Relaxed structures: SnSi3

Hydrostatic pressure was applied to SnSi3. The atoms and the lattice relaxed at each pressure.

SnSi3 (P-4m2), relaxed in PBEsol+SOC (VASP):
{"group": "P-4m2", "cell": {"a": 4.032, "c": 5.744}, "sites": [["Si", "1b", 0.5, 0.5, 0], ["Si", "2g", 0, 0.5, 0.7758], ["Sn", "1d", 0, 0, 0.5]]}

SnSi3 (P-4m2), relaxed in MS0 (VASP):
{"group": "P-4m2", "cell": {"a": 4.028, "c": 5.765}, "sites": [["Si", "1b", 0.5, 0.5, 0], ["Si", "2g", 0, 0.5, 0.7748], ["Sn", "1d", 0, 0, 0.5]]}

SnSi3 (P-4m2), relaxed in HSE12 (VASP):
{"group": "P-4m2", "cell": {"a": 4.017, "c": 5.735}, "sites": [["Si", "1b", 0.5, 0.5, 0], ["Si", "2g", 0, 0.5, 0.7741], ["Sn", "1d", 0, 0, 0.5]]}

SnSi3 (P-4m2), relaxed in HSE06 (VASP):
{"group": "P-4m2", "cell": {"a": 4.025, "c": 5.747}, "sites": [["Si", "1b", 0.5, 0.5, 0], ["Si", "2g", 0, 0.5, 0.7743], ["Sn", "1d", 0, 0, 0.5]]}

SnSi3 (P-4m2), at 0.5 GPa, relaxed in PBEsol+SOC (VASP):
{"group": "P-4m2", "cell": {"a": 4.023, "c": 5.732}, "sites": [["Si", "1b", 0.5, 0.5, 0], ["Si", "2g", 0, 0.5, 0.7759], ["Sn", "1d", 0, 0, 0.5]]}

SnSi3 (P-4m2), at 0.5 GPa, relaxed in MS0 (VASP):
{"group": "P-4m2", "cell": {"a": 4.021, "c": 5.753}, "sites": [["Si", "1b", 0.5, 0.5, 0], ["Si", "2g", 0, 0.5, 0.7748], ["Sn", "1d", 0, 0, 0.5]]}

SnSi3 (P-4m2), at 0.5 GPa, relaxed in HSE12 (VASP):
{"group": "P-4m2", "cell": {"a": 4.008, "c": 5.727}, "sites": [["Si", "1b", 0.5, 0.5, 0], ["Si", "2g", 0, 0.5, 0.7742], ["Sn", "1d", 0, 0, 0.5]]}

SnSi3 (P-4m2), at 0.5 GPa, relaxed in HSE06 (VASP):
{"group": "P-4m2", "cell": {"a": 4.017, "c": 5.737}, "sites": [["Si", "1b", 0.5, 0.5, 0], ["Si", "2g", 0, 0.5, 0.7744], ["Sn", "1d", 0, 0, 0.5]]}

SnSi3 (P-4m2), at 1 GPa, relaxed in PBEsol+SOC (VASP):
{"group": "P-4m2", "cell": {"a": 4.015, "c": 5.72}, "sites": [["Si", "1b", 0.5, 0.5, 0], ["Si", "2g", 0, 0.5, 0.776], ["Sn", "1d", 0, 0, 0.5]]}

SnSi3 (P-4m2), at 1 GPa, relaxed in MS0 (VASP):
{"group": "P-4m2", "cell": {"a": 4.013, "c": 5.74}, "sites": [["Si", "1b", 0.5, 0.5, 0], ["Si", "2g", 0, 0.5, 0.7749], ["Sn", "1d", 0, 0, 0.5]]}

SnSi3 (P-4m2), at 1 GPa, relaxed in HSE12 (VASP):
{"group": "P-4m2", "cell": {"a": 4.0, "c": 5.716}, "sites": [["Si", "1b", 0.5, 0.5, 0], ["Si", "2g", 0, 0.5, 0.7742], ["Sn", "1d", 0, 0, 0.5]]}

SnSi3 (P-4m2), at 1 GPa, relaxed in HSE06 (VASP):
{"group": "P-4m2", "cell": {"a": 4.009, "c": 5.726}, "sites": [["Si", "1b", 0.5, 0.5, 0], ["Si", "2g", 0, 0.5, 0.7745], ["Sn", "1d", 0, 0, 0.5]]}

SnSi3 (P-4m2), at 2 GPa, relaxed in PBEsol+SOC (VASP):
{"group": "P-4m2", "cell": {"a": 3.999, "c": 5.697}, "sites": [["Si", "1b", 0.5, 0.5, 0], ["Si", "2g", 0, 0.5, 0.7762], ["Sn", "1d", 0, 0, 0.5]]}

SnSi3 (P-4m2), at 2 GPa, relaxed in MS0 (VASP):
{"group": "P-4m2", "cell": {"a": 3.999, "c": 5.716}, "sites": [["Si", "1b", 0.5, 0.5, 0], ["Si", "2g", 0, 0.5, 0.775], ["Sn", "1d", 0, 0, 0.5]]}

SnSi3 (P-4m2), at 2 GPa, relaxed in HSE12 (VASP):
{"group": "P-4m2", "cell": {"a": 3.985, "c": 5.695}, "sites": [["Si", "1b", 0.5, 0.5, 0], ["Si", "2g", 0, 0.5, 0.7744], ["Sn", "1d", 0, 0, 0.5]]}

SnSi3 (P-4m2), at 2 GPa, relaxed in HSE06 (VASP):
{"group": "P-4m2", "cell": {"a": 3.993, "c": 5.703}, "sites": [["Si", "1b", 0.5, 0.5, 0], ["Si", "2g", 0, 0.5, 0.7746], ["Sn", "1d", 0, 0, 0.5]]}
